Computed properties of Zn3Hg2Se2Te3 (Imm2)

Zn3Hg2Se2Te3 was modelled from Zn5Se2Te3 (Imm2; itself made from ZnTe by substitution) by replacing 40% of the Zn by Hg in an ordered pattern.

r2SCAN: meta-GGA DFT (VASP), gave the structure
HSE06: hybrid DFT (VASP), at the r2SCAN geometry
PBEsol: plane-wave DFT (GPAW), relaxed for itself

Computing times, on virtual CPUs of a shared AMD EPYC server
Method | k-points | One run
r2SCAN (VASP) | 6×6×6 | not given
r2SCAN (GPAW) | 6×6×6 | 24 min on 8 CPUs
PBEsol (GPAW) | 6×6×6 | 7 min on 8 CPUs
HSE06 (VASP) | 3×3×3 | not given
One run is the wall time to compute the 10-atom cell from scratch, at fixed geometry with those k-points, plus any analysis of its bands, orbitals and charges, which differs between methods.

Spin-orbit coupling is left out of the properties listed below, though the crystal holds Hg and Te.

{"space_group": "Imm2 (No. 44)", "abc_angstrom": [4.31, 21.762, 6.102], "angles": [90, 90, 90], "sites": [["Hg", "4d", 0, 0.1085, 0.5151], ["Zn", "4d", 0, 0.2919, 0.4841], ["Zn", "2b", 0.5, 0, 0.0114], ["Se", "4d", 0, 0.2105, 0.7668], ["Te", "2a", 0, 0, 0.7659], ["Te", "4d", 0, 0.3944, 0.7204]]}

Hg has 1 Se at 2.70 and 3 Te at 2.81 Å.

Property | Method and value
Band gap (eV) | r2SCAN gives 0.36, HSE06 gives 0.81, PBEsol gives 0.00
Formation energy (eV/atom) | r2SCAN gives −0.469, PBEsol gives −0.363
Volume per atom (Å³) | r2SCAN gives 28.62, PBEsol gives 27.88
Harmonic-mean electron mass (m_e) | r2SCAN gives 0.056
Harmonic-mean hole mass (m_e) | r2SCAN gives 0.37

In r2SCAN the gap is nearly direct; the valence edge is mainly Te p; the conduction edge is mainly Zn s, Hg s and Te s.

At 0 K, the machine-learned potential MACE-MPA-0 finds no imaginary vibration in a supercell of 80 atoms. Its r2SCAN energy of mixing from Zn5Se2Te3 and Hg5Se2Te3 in the Imm2 structure is +9 meV/atom.